Relaxed structures from a DFT study of interstitial F in ZnTe (F-43m)

They can include metastable forms and reference structures, such as a clean host or a free molecule. Learned potentials proposed many of the starting structures, and made any amorphous part.

A periodic cell (FTe27Zn27, charge -1), relaxed in r2SCAN+rVV10:
55
Lattice="9.1221 0 -9.1221 0 9.1221 -9.1221 9.1221 9.1221 0" pbc="T T T"
Te 13.701 13.669 -16.757
Te 10.634 10.655 -16.708
Te 16.711 16.729 -16.707
Zn 9.129 6.101 -15.179
Zn 12.149 9.131 -15.179
Zn 15.202 12.174 -15.198
Zn 12.344 15.041 -14.969
Te 10.624 7.624 -13.656
Te 7.606 10.645 -13.651
Te 13.698 10.613 -13.694
Te 10.505 13.699 -13.66
Te 16.758 13.669 -13.699
Te 13.667 16.885 -13.666
F 13.593 13.803 -13.586
Zn 12.332 12.389 -12.323
Zn 14.962 15.031 -12.343
Zn 9.126 3.072 -12.148
Zn 12.149 6.103 -12.144
Zn 9.098 9.126 -12.062
Zn 15.184 9.131 -12.144
Te 7.513 7.517 -10.719
Te 10.694 10.687 -10.698
Te 10.621 4.587 -10.619
Te 13.657 7.623 -10.621
Te 4.56 10.658 -10.609
Te 16.713 10.656 -10.634
Te 7.588 13.683 -10.609
Te 10.626 16.737 -10.625
Te 13.664 13.695 -10.491
Zn 6.121 9.091 -9.152
Zn 9.108 0.019 -9.104
Zn 6.086 3.042 -9.07
Zn 12.149 3.071 -9.12
Zn 3.005 6.118 -9.054
Zn 15.184 6.104 -9.123
Zn 9.105 6.192 -9.107
Zn 12.065 9.13 -9.1
Zn 9.146 12.12 -9.146
Te 7.597 4.589 -7.593
Te 4.556 7.626 -7.581
Te 7.614 10.614 -7.617
Te 13.651 10.641 -7.604
Te 10.609 13.68 -7.588
Te 10.711 7.524 -7.522
Zn 6.088 0.065 -6.083
Zn 9.079 3.047 -6.079
Zn 3.03 3.053 -6.072
Zn 6.069 6.091 -6.064
Zn 9.15 9.092 -6.118
Te 7.583 7.625 -4.553
Te 10.609 10.654 -4.56
Te 4.544 4.566 -4.544
Zn 3.007 0.077 -3.004
Zn 6.075 3.056 -3.028
Zn 9.06 6.116 -3.004

A periodic cell (FTe27Zn27, charge +1), relaxed in r2SCAN+rVV10:
55
Lattice="9.1221 0 -9.1221 0 9.1221 -9.1221 9.1221 9.1221 0" pbc="T T T"
Te 16.931 16.58 -16.933
Te 13.696 13.654 -16.715
Te 10.704 10.725 -16.644
Zn 6.284 9.11 -15.393
Te 13.905 16.678 -13.904
Te 10.666 7.555 -13.695
Te 7.663 10.591 -13.738
Te 13.662 10.652 -13.666
Te 16.723 13.651 -13.697
Te 10.652 13.767 -13.609
Zn 6.112 6.086 -12.172
Zn 9.152 9.09 -12.176
Zn 6.054 12.034 -12.219
Zn 12.143 12.178 -12.142
F 11.692 16.738 -11.701
Te 10.653 4.542 -10.652
Te 7.624 7.574 -10.657
Te 13.698 7.556 -10.668
Te 10.66 10.598 -10.654
Te 16.646 10.725 -10.71
Te 13.61 13.771 -10.661
Te 4.548 10.566 -10.626
Te 7.525 13.496 -10.644
Te 10.206 16.497 -10.213
Zn 6.026 3.135 -9.155
Zn 9.086 0.378 -9.086
Zn 9.128 6.067 -9.126
Zn 6.09 9.055 -9.13
Zn 12.188 9.088 -9.145
Zn 9.114 12.061 -9.112
Zn 2.999 5.975 -8.944
Te 13.749 10.589 -7.661
Te 7.604 4.555 -7.607
Te 4.544 7.57 -7.588
Te 10.658 7.573 -7.625
Te 7.583 10.56 -7.585
Te 10.649 13.492 -7.528
Zn 0.07 5.994 -6.058
Zn 6.076 6.049 -6.079
Zn 12.168 6.087 -6.1
Zn 3.061 9.102 -6.056
Zn 9.131 9.055 -6.091
Zn 12.23 12.033 -6.055
Zn 6.088 12.124 -6.083
Zn 9.15 3.135 -6.024
Te 4.572 4.49 -4.571
Te 10.633 10.562 -4.555
Te 7.581 7.571 -4.55
Zn 3.391 0.137 -3.384
Zn 0.036 3.057 -3.064
Zn 3.063 6.037 -3.059
Zn 6.057 9.105 -3.061
Zn 8.937 5.975 -3.002
Zn 6.057 5.995 -0.062
Zn 3.064 3.062 -0.024

A periodic cell (FTe27Zn27, atomic moments summing to 0.7 μB), relaxed in r2SCAN+rVV10:
55
Lattice="9.1221 0 -9.1221 0 9.1221 -9.1221 9.1221 9.1221 0" pbc="T T T"
Te 16.788 16.636 -16.786
Te 10.653 10.687 -16.656
Te 13.687 13.62 -16.744
Zn 12.213 15.214 -15.227
Te 13.959 16.703 -13.961
Te 10.647 7.564 -13.684
Te 13.667 10.638 -13.667
Te 7.651 10.655 -13.705
Te 16.748 13.617 -13.686
Te 10.668 13.774 -13.636
Zn 9.14 9.117 -12.175
Zn 6.039 12.065 -12.163
Zn 12.159 12.195 -12.156
Zn 15.233 15.216 -12.215
Zn 9.034 15.163 -12.088
F 11.995 16.424 -12.007
Te 7.621 7.579 -10.663
Te 10.655 10.63 -10.652
Te 16.658 10.69 -10.655
Te 13.636 13.78 -10.672
Te 10.648 4.53 -10.645
Te 13.686 7.564 -10.646
Te 4.532 10.533 -10.645
Te 7.542 13.553 -10.641
Te 10.283 16.558 -10.285
Zn 6.022 3.147 -9.168
Zn 9.127 6.07 -9.125
Zn 6.078 9.055 -9.119
Zn 12.181 9.117 -9.135
Zn 3.04 12.125 -9.145
Zn 9.107 12.106 -9.105
Zn 6.072 15.141 -9.148
Zn 9.032 0.204 -9.032
Zn 12.086 15.165 -9.033
Te 7.6 4.56 -7.602
Te 4.538 7.561 -7.58
Te 10.664 7.579 -7.621
Te 7.591 10.564 -7.592
Te 13.709 10.654 -7.649
Te 10.642 13.552 -7.543
Zn 6.263 0.082 -6.258
Zn 6.067 6.051 -6.066
Zn 3.043 9.105 -6.063
Zn 9.119 9.053 -6.077
Zn 6.089 12.122 -6.086
Zn 9.154 15.14 -6.069
Zn 9.167 3.144 -6.022
Zn 12.166 12.063 -6.037
Te 4.554 4.495 -4.555
Te 7.576 7.56 -4.538
Te 10.644 10.531 -4.534
Zn 3.339 0.003 -3.337
Zn 3.05 6.048 -3.046
Zn 6.067 9.107 -3.04
Zn 9.153 12.125 -3.037

A periodic cell (FTe27Zn27, charge +1), relaxed in r2SCAN+rVV10:
55
Lattice="9.1221 0 -9.1221 0 9.1221 -9.1221 9.1221 9.1221 0" pbc="T T T"
Zn 12.145 12.184 -18.197
Te 10.629 10.633 -16.712
Te 13.642 13.72 -16.687
Te 16.695 16.728 -16.717
Zn 9.134 6.134 -15.214
Zn 12.153 9.119 -15.201
Zn 15.153 12.177 -15.193
Te 10.62 7.622 -13.673
Te 7.593 10.648 -13.679
Te 13.668 10.625 -13.679
Te 10.625 13.668 -13.675
Te 16.598 13.828 -13.734
Te 13.565 16.865 -13.69
Zn 12.145 6.129 -12.173
Zn 5.983 6.231 -12.181
Zn 12.156 12.164 -12.165
Zn 9.022 3.483 -12.099
Zn 9.096 9.146 -12.138
Zn 6.061 12.123 -12.146
Zn 9.086 15.133 -12.131
Zn 2.951 9.078 -11.982
Te 16.892 10.548 -10.834
Te 13.713 13.674 -10.69
Te 7.569 7.633 -10.625
Te 13.65 7.594 -10.612
Te 4.507 10.645 -10.603
Te 10.629 10.65 -10.642
Te 7.55 13.633 -10.604
Te 10.605 16.59 -10.562
Te 10.66 4.682 -10.537
Zn 6.258 3.081 -9.308
Zn 15.181 6.085 -9.104
Zn 0.03 9.08 -9.078
Zn 6.043 9.131 -9.095
Zn 12.132 9.162 -9.111
Zn 9.101 12.131 -9.111
Zn 12.196 15.132 -9.094
Zn 9.117 6.218 -9.036
Te 13.885 10.632 -7.818
Te 7.619 4.553 -7.632
Te 4.535 7.564 -7.588
Te 7.554 10.643 -7.567
Te 10.613 13.644 -7.589
Te 10.623 7.714 -7.499
Zn 3.361 3.172 -6.408
Zn 6.077 0.047 -6.077
Zn 9.113 3.047 -6.078
Zn 5.997 5.979 -6.109
Zn 12.118 6.118 -6.04
Zn 8.886 9.018 -6.022
F 11.562 10.664 -5.69
Te 4.496 4.486 -4.524
Te 7.476 7.433 -4.529
Te 10.15 10.479 -4.141
Zn 6.017 9.063 -3.066

A periodic cell (FTe27Zn27, atomic moments summing to 0.7 μB), relaxed in r2SCAN+rVV10:
55
Lattice="9.1221 0 -9.1221 0 9.1221 -9.1221 9.1221 9.1221 0" pbc="T T T"
Te 13.849 13.662 -16.973
Te 16.727 16.748 -16.754
Te 10.642 10.708 -16.699
Zn 12.5 15.293 -15.439
Zn 12.126 9.137 -15.195
Zn 15.151 12.177 -15.24
Zn 18.21 15.207 -15.221
F 12.428 13.632 -14.444
Te 10.609 7.589 -13.695
Te 7.554 10.575 -13.671
Te 13.607 10.694 -13.697
Te 16.677 13.678 -13.718
Te 13.692 16.758 -13.671
Te 10.259 13.471 -13.349
Zn 12.139 6.079 -12.178
Zn 15.118 9.192 -12.198
Zn 18.185 12.17 -12.187
Zn 15.152 15.172 -12.174
Zn 9.085 9.077 -12.14
Zn 12.067 12.089 -12.063
Te 10.606 4.546 -10.677
Te 13.661 7.606 -10.676
Te 4.54 10.608 -10.658
Te 16.676 10.649 -10.655
Te 7.629 13.625 -10.675
Te 7.557 7.544 -10.633
Te 10.607 10.51 -10.552
Te 13.61 13.667 -10.645
Te 10.621 16.773 -10.608
Zn 9.119 0.091 -9.098
Zn 9.089 6.034 -9.12
Zn 12.132 9.017 -9.051
Zn 6.059 9.101 -9.123
Zn 9.108 12.107 -9.091
Zn 15.139 12.159 -9.138
Zn 12.121 15.203 -9.115
Te 7.536 4.533 -7.602
Te 4.513 7.602 -7.599
Te 7.578 10.591 -7.584
Te 13.641 10.612 -7.608
Te 10.608 13.664 -7.604
Te 10.62 7.477 -7.538
Zn 9.024 3.017 -6.067
Zn 6.035 6.077 -6.087
Zn 9.117 9.091 -6.069
Zn 15.184 9.122 -6.1
Zn 12.137 12.155 -6.09
Te 4.535 4.54 -4.564
Te 7.514 7.636 -4.571
Te 10.603 10.64 -4.572
Zn 6.051 3.016 -3.056
Zn 12.126 9.134 -3.063
Zn 9.013 6.243 -2.967
Zn 6.183 6.147 -0.139
Zn 3.028 3.054 -0.05

A periodic cell (FTe27Zn27, atomic moments summing to 0.7 μB), relaxed in r2SCAN+rVV10:
55
Lattice="9.1221 0 -9.1221 0 9.1221 -9.1221 9.1221 9.1221 0" pbc="T T T"
Zn 12.157 12.158 -18.238
Te 16.74 16.697 -16.756
Te 10.634 10.633 -16.723
Te 13.695 13.676 -16.749
Te 10.716 7.536 -13.725
Te 7.661 10.573 -13.71
Te 13.708 10.622 -13.735
Te 10.664 13.676 -13.721
Te 16.741 13.682 -13.708
Te 13.696 16.725 -13.705
Zn 6.105 6.104 -12.186
Zn 9.205 9.051 -12.221
Zn 12.186 12.149 -12.218
Zn 18.225 12.155 -12.165
Zn 12.095 6.003 -12.108
Zn 6.238 12.083 -12.125
Te 13.694 7.54 -10.719
Te 7.646 7.587 -10.677
Te 10.668 10.615 -10.696
Te 4.559 10.663 -10.673
Te 7.651 13.686 -10.661
Te 13.693 13.67 -10.699
Te 10.645 16.724 -10.674
Te 10.547 4.524 -10.564
Te 16.7 10.627 -10.645
Zn 12.181 9.074 -9.204
Zn 6.157 9.206 -9.249
Zn 9.185 12.168 -9.154
Zn 12.188 15.203 -9.184
Zn 9.038 6.051 -9.055
Zn 15.181 12.173 -9.145
Te 4.558 7.737 -7.829
Te 13.682 10.58 -7.664
Te 10.653 7.576 -7.647
Te 7.64 10.657 -7.643
Te 10.688 13.688 -7.623
Te 7.489 4.551 -7.524
Zn 6.222 6.486 -6.297
Zn 12.121 12.062 -6.179
Zn 9.124 3.056 -6.088
Zn 0.023 6.09 -6.099
Zn 12.186 6.103 -6.106
Zn 3.084 9.101 -6.125
Zn 9.18 9.145 -6.139
Zn 15.219 9.115 -6.114
Zn 6.106 12.18 -6.11
F 4.746 6.417 -5.038
Te 7.712 7.667 -4.569
Te 10.621 10.621 -4.569
Te 4.338 4.167 -4.312
Zn 3.055 0.014 -3.062
Zn 9.163 6.083 -3.081
Zn 6.093 9.12 -3.081
Zn 0.011 0.009 -0.017
Zn 6.084 6.084 -0.032

A periodic cell (FTe27Zn27, charge -1), relaxed in r2SCAN+rVV10:
55
Lattice="9.1221 0 -9.1221 0 9.1221 -9.1221 9.1221 9.1221 0" pbc="T T T"
Te 13.69 13.678 -16.814
Te 10.645 10.64 -16.722
Te 16.722 16.718 -16.723
Zn 15.077 12.303 -15.076
Zn 12.336 15.046 -15.03
Te 10.639 7.606 -13.67
Te 7.615 10.631 -13.668
Te 13.688 10.567 -13.686
Te 10.547 13.681 -13.679
F 13.681 13.716 -13.679
Te 16.816 13.676 -13.69
Te 13.682 16.837 -13.683
Zn 12.309 12.321 -12.307
Zn 15.03 15.044 -12.333
Zn 6.085 12.164 -12.161
Zn 9.113 9.111 -12.087
Te 7.533 7.523 -10.713
Te 10.684 10.67 -10.687
Te 10.637 4.57 -10.636
Te 13.671 7.607 -10.637
Te 4.577 10.632 -10.628
Te 16.723 10.639 -10.644
Te 7.611 13.663 -10.63
Te 10.641 16.719 -10.644
Te 13.677 13.679 -10.544
Zn 9.123 0.003 -9.119
Zn 6.091 3.035 -9.091
Zn 3.028 6.095 -9.085
Zn 9.122 6.166 -9.125
Zn 6.156 9.111 -9.134
Zn 12.086 9.112 -9.114
Zn 9.125 12.089 -9.125
Te 7.609 4.572 -7.611
Te 4.573 7.608 -7.606
Te 13.665 10.628 -7.618
Te 7.564 10.666 -7.566
Te 10.628 13.662 -7.613
Te 10.705 7.528 -7.539
Zn 9.132 9.111 -6.155
Zn 6.095 0.046 -6.094
Zn 9.094 3.037 -6.089
Zn 0.034 6.093 -6.089
Zn 6.082 6.083 -6.081
Zn 3.037 9.104 -6.084
Zn 12.162 12.164 -6.085
Te 4.561 4.55 -4.563
Te 7.605 7.607 -4.574
Te 10.627 10.63 -4.58
Zn 3.028 0.048 -3.027
Zn 0.031 3.036 -3.033
Zn 3.045 6.082 -3.041
Zn 9.086 6.093 -3.028
Zn 6.087 9.103 -3.034
Zn 3.035 3.038 -0.026
Zn 6.09 6.093 -0.032

A periodic cell (FTe27Zn27, charge -1), relaxed in r2SCAN+rVV10:
55
Lattice="9.1221 0 -9.1221 0 9.1221 -9.1221 9.1221 9.1221 0" pbc="T T T"
Te 10.632 10.659 -16.765
Te 13.672 13.63 -16.769
Te 16.688 16.715 -16.777
Te 13.751 16.691 -13.756
Te 10.623 7.591 -13.73
Te 7.59 10.647 -13.712
Te 13.667 10.643 -13.731
Te 10.637 13.669 -13.715
Te 16.694 13.683 -13.744
Zn 9.091 3.12 -12.18
Zn 9.104 9.118 -12.197
Zn 15.156 9.135 -12.194
Zn 12.147 12.163 -12.204
Zn 15.212 15.214 -12.197
Te 4.467 10.521 -10.779
Te 10.648 4.563 -10.658
Te 7.579 7.602 -10.671
Te 13.675 7.58 -10.672
Te 10.628 10.643 -10.688
Te 16.709 10.646 -10.69
Te 7.593 13.635 -10.683
Te 13.67 13.679 -10.68
Te 10.592 16.704 -10.585
Zn 9.107 6.086 -9.167
Zn 12.156 9.125 -9.187
Zn 6.077 9.223 -9.165
Zn 3.092 12.112 -9.216
Zn 15.192 12.165 -9.153
Zn 3.043 6.1 -9.144
Zn 18.216 9.146 -9.126
Zn 9.056 12.11 -9.118
Te 4.56 7.624 -7.654
Te 10.666 7.577 -7.723
Te 10.616 13.683 -7.675
Te 7.592 4.558 -7.629
Te 13.668 10.635 -7.643
Te 7.684 10.516 -7.545
Zn 3.057 3.117 -6.154
Zn 6.124 12.109 -6.173
Zn 9.126 3.054 -6.098
Zn 6.053 6.103 -6.131
Zn 12.149 6.111 -6.118
Zn 3.023 9.131 -6.13
Zn 15.216 9.137 -6.115
Zn 9.103 15.21 -6.139
Zn 9.378 8.909 -5.846
Te 4.571 4.562 -4.596
Te 7.505 7.572 -4.562
F 10.627 7.778 -4.581
Te 10.639 10.839 -4.598
Zn 11.908 8.926 -3.324
Zn 3.029 6.083 -3.084
Zn 9.131 6.127 -3.09
Zn 6.028 3.001 -3.028
Zn 6.071 6.03 -0.042

A periodic cell (FTe64Zn64, charge -1), relaxed in r2SCAN+rVV10:
129
Lattice="-12.1628 0 12.1628 0 12.1628 12.1628 -12.1628 12.1628 0" pbc="T T T"
Zn -6.064 6.064 0.05
Zn -9.148 9.144 0.05
Zn -3.047 0 3.047
Te -4.558 4.56 4.559
Te -7.603 7.6 4.561
Te -10.644 10.644 4.56
Te -13.682 13.685 4.559
Zn -6.063 0.06 6.063
Zn -9.123 3.042 6.081
Zn -6.079 6.084 6.079
Zn -0.05 6.065 6.064
Zn -15.185 9.127 6.079
Zn -9.122 9.124 6.079
Zn -12.163 12.17 6.088
Zn -15.203 15.206 6.086
Zn -9.124 15.192 6.082
Te -7.601 4.561 7.601
Te -10.644 7.595 7.596
Te -4.56 7.6 7.602
Te -7.596 10.644 7.597
Te -13.682 10.652 7.607
Te -16.706 13.694 7.614
Te -10.648 13.683 7.608
Te -13.692 16.707 7.612
Zn -9.147 0.065 9.144
Zn -6.082 3.042 9.123
Zn -15.185 6.084 9.123
Zn -9.122 6.081 9.121
Zn -3.037 6.083 9.123
Zn -12.167 9.124 9.118
Zn -6.079 9.125 9.122
Zn -0.048 9.144 9.145
Zn -9.122 12.167 9.121
Zn -6.082 15.191 9.123
Zn -15.238 12.13 9.164
Zn -12.135 15.233 9.164
Te -10.645 4.562 10.645
Te -13.683 7.61 10.648
Te -7.597 7.597 10.644
Te -16.796 10.561 10.56
Te -10.646 10.642 10.643
Te -4.559 10.644 10.644
Te -13.681 13.675 10.637
Te -7.608 13.682 10.648
Te -16.72 16.72 10.646
Te -10.573 16.782 10.572
Te -19.755 13.695 10.663
Te -13.691 19.755 10.661
Zn -15.238 9.168 12.128
Zn -18.207 12.116 12.115
Zn -9.165 15.233 12.134
Zn -12.122 18.204 12.12
Zn -12.162 0.001 12.16
Zn -9.119 3.046 12.165
Zn -15.208 3.051 12.159
Zn -12.164 6.097 12.163
Zn -9.121 9.126 12.165
Zn -12.173 12.167 12.171
Zn -6.088 12.171 12.163
Zn -15.196 15.192 12.162
Zn -18.238 18.242 12.167
Zn -15.204 21.283 12.164
Te -13.682 4.562 13.682
Te -16.709 7.612 13.692
Te -10.648 7.61 13.683
Te -13.68 10.63 13.681
Te -19.758 10.656 13.691
Te -7.607 10.651 13.682
Te -22.808 13.684 13.684
Te -16.723 13.658 13.662
Te -10.637 13.673 13.68
Te -4.558 13.685 13.683
Te -19.759 16.713 13.681
Te -13.664 16.713 13.663
Te -7.612 16.706 13.693
Te -16.711 19.759 13.681
Te -10.663 19.754 13.693
Te -13.685 22.808 13.686
Zn -12.159 3.051 15.208
Zn -15.203 6.089 15.202
Zn -9.124 6.084 15.185
Zn -18.246 9.124 15.201
Zn -6.08 9.127 15.185
Zn -12.13 9.166 15.237
Zn -9.164 12.13 15.237
Zn -21.281 12.167 15.203
Zn -15.194 12.163 15.191
Zn -18.224 15.192 15.19
Zn -12.164 15.19 15.193
Zn -6.086 15.206 15.202
Zn -15.191 18.224 15.19
Zn -9.123 18.246 15.199
Zn -12.165 21.283 15.204
Te -13.693 7.611 16.709
Te -16.72 10.643 16.72
Te -19.761 13.681 16.713
Te -13.663 13.658 16.721
Te -7.612 13.694 16.706
Te -22.804 16.729 16.728
Te -16.706 16.705 16.706
Te -10.646 16.717 16.717
Te -19.736 19.738 16.66
Te -13.681 19.759 16.711
Te -16.728 22.806 16.729
Te -10.56 10.56 16.796
Zn -15.201 9.125 18.244
Zn -12.117 12.117 18.205
Zn -18.239 12.17 18.236
Zn -15.19 15.192 18.223
Zn -12.166 18.24 18.234
Zn -18.247 18.257 18.247
Zn -21.091 21.103 18.468
Te -19.737 16.668 19.737
Te -16.659 19.739 19.737
Te -13.691 10.657 19.758
Te -16.715 13.681 19.76
Te -10.664 13.696 19.754
Te -13.681 16.714 19.758
Te -22.948 19.765 19.766
Te -19.768 22.964 19.767
F -19.846 19.873 19.851
Zn -21.103 18.462 21.105
Zn -18.476 21.097 21.087
Zn -15.204 12.167 21.279
Zn -12.167 15.209 21.28
Te -13.685 13.685 22.808
Te -16.727 16.728 22.804
Te -22.806 22.809 22.806
Te -19.767 19.765 22.952

A periodic cell (FTe64Zn64, charge +1), relaxed in r2SCAN+rVV10:
129
Lattice="-12.1628 0 12.1628 0 12.1628 12.1628 -12.1628 12.1628 0" pbc="T T T"
Zn -9.156 9.029 0.197
Zn -2.906 0.024 2.911
Zn -6.034 3.044 3.006
Zn -9.063 5.979 3.104
Zn -12.105 9.069 3.073
Zn -6.086 9.125 3.056
Zn -9.112 12.175 3.079
Te -4.54 4.562 4.543
Te -13.633 13.679 4.518
Te -7.593 7.583 4.567
Te -10.63 10.637 4.562
Zn -5.9 0.031 5.906
Zn -3.006 3.046 6.039
Zn -12.129 6.072 6.069
Zn -6.074 6.058 6.075
Zn -15.17 9.126 6.07
Zn -9.106 9.115 6.084
Zn -3.058 9.125 6.085
Zn -12.142 12.172 6.082
Te -7.594 4.531 7.597
Te -10.629 7.594 7.595
Te -4.566 7.583 7.595
Te -13.665 10.646 7.589
Te -7.594 10.644 7.597
Te -16.677 13.685 7.564
Te -10.63 13.692 7.598
Te -13.654 16.718 7.567
Zn -8.796 0.168 8.8
Zn -12.136 3.097 9.094
Zn -3.105 5.98 9.066
Zn -15.191 6.107 9.108
Zn -9.104 6.078 9.107
Zn -12.147 9.127 9.111
Zn -6.082 9.115 9.109
Zn -18.225 9.159 9.11
Zn -15.18 12.17 9.108
Zn -9.115 12.169 9.117
Zn -3.079 12.176 9.111
Zn -18.237 15.165 9.097
Zn -12.159 15.205 9.116
Zn -9.143 18.282 9.143
Zn -0.202 9.03 9.156
Te -10.635 4.58 10.637
Te -13.675 7.615 10.634
Te -7.591 7.594 10.634
Te -10.627 10.64 10.633
Te -4.559 10.638 10.632
Te -16.706 10.653 10.636
Te -13.668 13.678 10.637
Te -7.595 13.692 10.633
Te -16.741 16.664 10.636
Te -10.636 16.72 10.639
Te -13.78 19.612 10.65
Te -19.758 13.669 10.656
Zn -9.096 3.099 12.141
Zn -6.068 6.072 12.134
Zn -18.288 6.167 12.144
Zn -3.073 9.07 12.109
Zn -6.079 12.173 12.144
Zn -12.203 0.395 12.202
Zn -15.247 3.154 12.156
Zn -12.155 6.113 12.158
Zn -15.193 9.132 12.162
Zn -9.108 9.125 12.152
Zn -18.23 12.138 12.162
Zn -12.148 12.16 12.154
Zn -15.21 15.167 12.159
Zn -9.114 15.204 12.16
Zn -12.181 18.175 12.183
Te -13.503 22.716 13.506
Te -4.512 13.677 13.637
Te -13.682 4.609 13.685
Te -16.731 7.631 13.682
Te -10.631 7.615 13.68
Te -7.585 10.647 13.669
Te -19.78 10.655 13.705
Te -13.676 10.652 13.679
Te -16.736 13.663 13.691
Te -10.629 13.676 13.675
Te -19.744 16.742 13.683
Te -13.698 16.671 13.702
Te -7.562 16.716 13.656
Te -16.715 19.747 13.674
Te -22.747 13.797 13.754
Te -10.646 19.612 13.78
Zn -12.154 3.155 15.249
Zn -15.207 6.125 15.208
Zn -9.106 6.108 15.197
Zn -12.16 9.132 15.195
Zn -6.069 9.125 15.174
Zn -15.206 12.155 15.207
Zn -9.102 12.167 15.188
Zn -18.239 15.208 15.203
Zn -12.155 15.166 15.212
Zn -15.198 18.228 15.2
Te -16.577 22.79 16.579
Te -13.68 7.631 16.733
Te -16.738 10.652 16.738
Te -10.633 10.652 16.71
Te -19.77 13.714 16.742
Te -13.689 13.663 16.737
Te -7.557 13.683 16.682
Te -16.728 16.727 16.729
Te -10.632 16.663 16.742
Te -13.668 19.746 16.718
Te -19.751 19.786 16.717
Te -22.789 16.802 16.767
Zn -9.109 9.161 18.232
Zn -12.161 12.14 18.232
Zn -15.202 15.208 18.239
Zn -9.092 15.165 18.237
Zn -18.241 18.268 18.242
Zn -12.145 6.168 18.29
Zn -18.251 12.182 18.251
Zn -21.286 15.243 18.262
Te -19.569 22.812 19.573
Te -13.678 16.74 19.745
Te -13.706 10.656 19.78
Te -16.741 13.715 19.77
Te -10.651 13.669 19.758
Te -19.775 16.775 19.777
Te -16.711 19.785 19.753
Te -22.805 19.868 19.83
Zn -18.26 15.244 21.287
F -21.791 22.862 21.787
Te -13.752 13.798 22.746
Te -16.761 16.802 22.79
Te -19.827 19.867 22.805
Te -23.265 22.58 23.264

A periodic cell (FTe64Zn64, atomic moments summing to 0.7 μB), relaxed in r2SCAN+rVV10:
129
Lattice="-12.1628 0 12.1628 0 12.1628 12.1628 -12.1628 12.1628 0" pbc="T T T"
Zn -0.124 0.213 0.121
Zn -9.183 9.107 0.085
Zn -2.998 0.043 2.997
Zn -6.071 3.095 3.003
Zn -9.11 6.036 3.081
Zn -12.151 9.109 3.055
Zn -6.094 9.136 3.053
Zn -9.126 12.18 3.062
Te -4.552 4.585 4.552
Te -7.604 7.595 4.57
Te -10.645 10.646 4.566
Te -13.669 13.707 4.556
Zn -5.881 0.1 5.881
Zn -3.005 3.095 6.069
Zn -12.149 6.069 6.082
Zn -6.092 6.071 6.09
Zn -15.184 9.117 6.081
Zn -9.122 9.126 6.083
Zn -3.055 9.135 6.092
Zn -12.159 12.182 6.082
Zn -6.093 12.185 6.091
Te -7.608 4.537 7.607
Te -10.641 7.599 7.601
Te -4.571 7.594 7.603
Te -13.675 10.649 7.597
Te -7.606 10.65 7.605
Te -16.679 13.723 7.577
Te -10.64 13.701 7.603
Te -13.653 16.763 7.591
Zn -8.825 0.03 8.824
Zn -12.141 3.041 9.122
Zn -3.084 6.035 9.108
Zn -15.189 6.081 9.115
Zn -9.117 6.08 9.116
Zn -12.159 9.13 9.121
Zn -6.084 9.126 9.12
Zn -18.235 9.178 9.066
Zn -15.192 12.182 9.108
Zn -9.122 12.181 9.121
Zn -3.064 12.18 9.124
Zn -18.262 15.166 9.124
Zn -12.159 15.232 9.12
Zn -0.088 9.106 9.18
Te -10.641 4.567 10.641
Te -13.683 7.609 10.639
Te -7.601 7.6 10.64
Te -4.566 10.646 10.644
Te -16.714 10.657 10.627
Te -10.639 10.652 10.639
Te -19.785 13.629 10.637
Te -13.675 13.697 10.634
Te -7.603 13.701 10.64
Te -16.748 16.682 10.639
Te -10.635 16.751 10.635
Te -13.748 19.689 10.652
Zn -9.124 3.042 12.141
Zn -6.084 6.071 12.148
Zn -18.291 6.186 12.125
Zn -15.247 3.121 12.165
Zn -12.161 6.102 12.159
Zn -15.201 9.143 12.155
Zn -9.121 9.13 12.158
Zn -3.056 9.108 12.15
Zn -18.246 12.137 12.166
Zn -12.155 12.182 12.155
Zn -6.083 12.182 12.158
Zn -15.212 15.19 12.166
Zn -9.12 15.232 12.158
Zn -12.18 18.223 12.178
Te -13.691 4.598 13.69
Te -16.731 7.638 13.68
Te -10.639 7.609 13.682
Te -19.787 10.649 13.701
Te -7.597 10.648 13.675
Te -13.675 10.657 13.675
Te -16.733 13.668 13.685
Te -10.633 13.698 13.676
Te -4.556 13.707 13.669
Te -22.801 13.752 13.737
Te -19.762 16.71 13.669
Te -13.696 16.698 13.696
Te -7.59 16.764 13.652
Te -16.728 19.746 13.674
Te -10.653 19.69 13.746
Te -13.686 22.785 13.685
Zn -12.167 3.121 15.245
Zn -15.208 6.131 15.205
Zn -9.116 6.081 15.189
Zn -12.156 9.143 15.2
Zn -6.083 9.117 15.185
Zn -15.207 12.161 15.206
Zn -9.109 12.181 15.191
Zn -18.241 15.204 15.202
Zn -12.167 15.19 15.211
Zn -15.206 18.238 15.204
Te -16.62 22.781 16.62
Te -13.681 7.638 16.73
Te -16.738 10.655 16.737
Te -10.628 10.657 16.714
Te -19.775 13.709 16.738
Te -13.686 13.668 16.733
Te -7.576 13.722 16.679
Te -16.725 16.722 16.726
Te -10.638 16.683 16.746
Te -13.673 19.745 16.728
Te -19.76 19.758 16.706
Te -22.804 16.784 16.757
Zn -9.068 9.178 18.235
Zn -12.167 12.138 18.246
Zn -15.203 15.204 18.241
Zn -18.241 18.259 18.24
Zn -12.128 6.184 18.288
Zn -21.29 15.244 18.256
Zn -9.125 15.166 18.26
Te -19.48 22.839 19.479
Te -13.703 10.649 19.785
Te -10.637 13.63 19.784
Te -16.739 13.709 19.773
Te -13.669 16.71 19.763
Te -19.778 16.768 19.778
Te -16.705 19.758 19.76
Te -22.788 19.876 19.798
Zn -18.257 15.244 21.289
Zn -21.294 18.312 21.291
F -21.481 22.548 21.467
Te -13.739 13.753 22.8
Te -16.758 16.785 22.803
Te -19.801 19.877 22.784
Te -23.176 22.663 23.173
